Relaxed structures: BiSb2Te4

Sheets with different numbers of (0001) layers were taken from layered BiSb2Te4, stacked as in the bulk. Indices refer to the conventional cell of the ordered crystal (R-3m). Each sheet stands free in vacuum, and its atoms and in-plane lattice relaxed.

BiSb2Te4 (R-3m), relaxed in LDA (VASP):
{"group": "R-3m", "cell": {"a": 4.451, "c": 38.261}, "sites": [["Bi", "3a", 0, 0, 0], ["Sb", "6c", 0, 0, 0.4298], ["Te", "6c", 0, 0, 0.1371], ["Te", "6c", 0, 0, 0.2863]]}

A sheet of BiSb2Te4 (R-3m), 1 layer, relaxed in r2SCAN+D3(BJ) (our DFT code):
7
Lattice="4.4574 0 0 -2.2287 3.8602 0 0 0 23.8233" pbc="T T F"
Te 0 0 6.584
Sb 0 2.573 8.095
Te 2.229 1.287 10.09
Bi 0 0 11.912
Te 0 2.573 13.733
Sb 2.229 1.287 15.729
Te 0 0 17.239

A sheet of BiSb2Te4 (R-3m), 1 layer, relaxed in rVV10 (our DFT code):
7
Lattice="4.5338 0 0 -2.2669 3.9264 0 0 0 23.8233" pbc="T T F"
Te 0 0 6.429
Sb 0 2.618 7.952
Te 2.267 1.309 10.052
Bi 0 0 11.912
Te 0 2.618 13.771
Sb 2.267 1.309 15.872
Te 0 0 17.394

A sheet of BiSb2Te4 (R-3m), 1 layer, relaxed in BEEF-vdW (VASP):
7
Lattice="4.5396 0 0 -2.2698 3.9314 0 0 0 23.8233" pbc="T T F"
Te 0 0 6.44
Sb 0 2.621 7.949
Te 2.27 1.31 10.056
Bi 0 0 11.912
Te 0 2.621 13.767
Sb 2.27 1.31 15.875
Te 0 0 17.383

A sheet of BiSb2Te4 (R-3m), 1 layer, relaxed in LDA (VASP):
7
Lattice="4.4114 0 0 -2.2057 3.8204 0 0 0 23.8233" pbc="T T F"
Te 0 0 6.642
Sb 0 2.547 8.146
Te 2.206 1.273 10.097
Bi 0 0 11.912
Te 0 2.547 13.726
Sb 2.206 1.273 15.677
Te 0 0 17.181

A sheet of BiSb2Te4 (R-3m), 2 layers, relaxed in r2SCAN+D3(BJ) (our DFT code):
14
Lattice="4.4745 0 0 -2.2372 3.875 0 0 0 37.1585" pbc="T T F"
Te 0 0 6.682
Sb 0 2.583 8.186
Te 2.237 1.292 10.16
Bi 0 0 11.982
Te 0 2.583 13.786
Sb 2.237 1.292 15.762
Te 0 0 17.287
Te 0 2.583 19.871
Sb 2.237 1.292 21.397
Te 0 0 23.373
Bi 0 2.583 25.177
Te 2.237 1.292 26.999
Sb 0 0 28.973
Te 0 2.583 30.476

A sheet of BiSb2Te4 (R-3m), 2 layers, relaxed in rVV10 (our DFT code):
14
Lattice="4.5613 0 0 -2.2807 3.9502 0 0 0 37.1585" pbc="T T F"
Te 0 0 6.468
Sb 0 2.633 7.987
Te 2.281 1.317 10.036
Bi 0 0 11.891
Te 0 2.633 13.726
Sb 2.281 1.317 15.778
Te 0 0 17.334
Te 0 2.633 19.824
Sb 2.281 1.317 21.381
Te 0 0 23.432
Bi 0 2.633 25.267
Te 2.281 1.317 27.122
Sb 0 0 29.172
Te 0 2.633 30.691

A sheet of BiSb2Te4 (R-3m), 2 layers, relaxed in BEEF-vdW (VASP):
14
Lattice="4.5568 0 0 -2.2784 3.9463 0 0 0 37.1585" pbc="T T F"
Te 0 0 6.338
Sb 0 2.631 7.848
Te 2.278 1.315 9.91
Bi 0 0 11.764
Te 0 2.631 13.603
Sb 2.278 1.315 15.672
Te 0 0 17.206
Te 0 2.631 19.952
Sb 2.278 1.315 21.486
Te 0 0 23.555
Bi 0 2.631 25.395
Te 2.278 1.315 27.249
Sb 0 0 29.311
Te 0 2.631 30.821

A sheet of BiSb2Te4 (R-3m), 2 layers, relaxed in LDA (VASP):
14
Lattice="4.4401 0 0 -2.2201 3.8452 0 0 0 37.1585" pbc="T T F"
Te 0 0 6.962
Sb 0 2.563 8.45
Te 2.22 1.282 10.369
Bi 0 0 12.178
Te 0 2.563 13.971
Sb 2.22 1.282 15.895
Te 0 0 17.441
Te 0 2.563 19.718
Sb 2.22 1.282 21.264
Te 0 0 23.187
Bi 0 2.563 24.981
Te 2.22 1.282 26.79
Sb 0 0 28.708
Te 0 2.563 30.196
